Crystal record: MgNa2SnSe4 (I-4)

MgNa2SnSe4 was modelled from MgAg2SnSe4 (I-4) by replacing Ag by Na.

How was it computed?
The geometry is from r2SCAN (our DFT code, 500 eV cutoff) under symmetry constraints. Values from the hybrid HSE06 (our DFT code) and PBEsol (GPAW) follow a separate relaxation.

Computing times, on virtual CPUs of a shared AMD EPYC server
Method | k-points | One run
r2SCAN (our DFT code) | 6×6×6 | 1.8 min on 1 CPU
r2SCAN (VASP) | 6×6×6 | not given
PBEsol (GPAW) | 6×6×6 | not given
r2SCAN+SOC (our DFT code) | 6×6×6 | 1.8 min on 6 CPUs
TASK (VASP) | 6×6×6 | not given
MN15 (VASP) | 3×3×3 | not given
HSE06 (our DFT code) | 3×3×3 | 75 s on 1 CPU
One run is the wall time to compute the 8-atom cell from scratch, at fixed geometry with those k-points, plus any analysis of its bands, orbitals and charges, which differs between methods. Semilocal runs correct the energies, forces and stresses of HSE06 (our DFT code) for a coarse k-mesh, and a single run's time leaves them out.

The cell's proportions changed by 41% as it relaxed. The HSE06 k-mesh is coarse, which can put its gap about 0.1 eV off.

What does the calculation predict?
Band gap (eV): r2SCAN gives 2.27, HSE06 gives 2.77, PBEsol gives 1.65
Formation energy (eV/atom): r2SCAN gives −1.064, HSE06 gives −1.018, PBEsol gives −0.862
Volume per atom (Å³): r2SCAN gives 29.43, HSE06 gives 29.96, PBEsol gives 28.57
Harmonic-mean electron mass (m_e): r2SCAN gives 0.313, HSE06 gives 0.287, PBEsol gives 0.243

In r2SCAN the gap is direct; the valence edge is mainly Se p. MN15 typically makes a semiconductor's gap 1.1 eV too wide. The hybrid MN15 in the program VASP disagrees on the band gap, giving 3.88 eV.

What is known of its stability?
At 0 K, the machine-learned potential PET-MAD-S 1.6 finds no imaginary vibration in a supercell of 64 atoms.

Where are the atoms?
data_MgNa2SnSe4
_symmetry_space_group_name_H-M 'I-4'
_symmetry_Int_Tables_number 82
_cell_length_a 6.802
_cell_length_b 6.802
_cell_length_c 10.176
_cell_angle_alpha 90
_cell_angle_beta 90
_cell_angle_gamma 90
loop_
_atom_site_label
_atom_site_fract_x
_atom_site_fract_y
_atom_site_fract_z
Mg1 0 0 0.5
Se1 0.2069 0.2598 0.3811
Na1 0 0 0
Na2 0.5 0 0.25
Sn1 0 0.5 0.25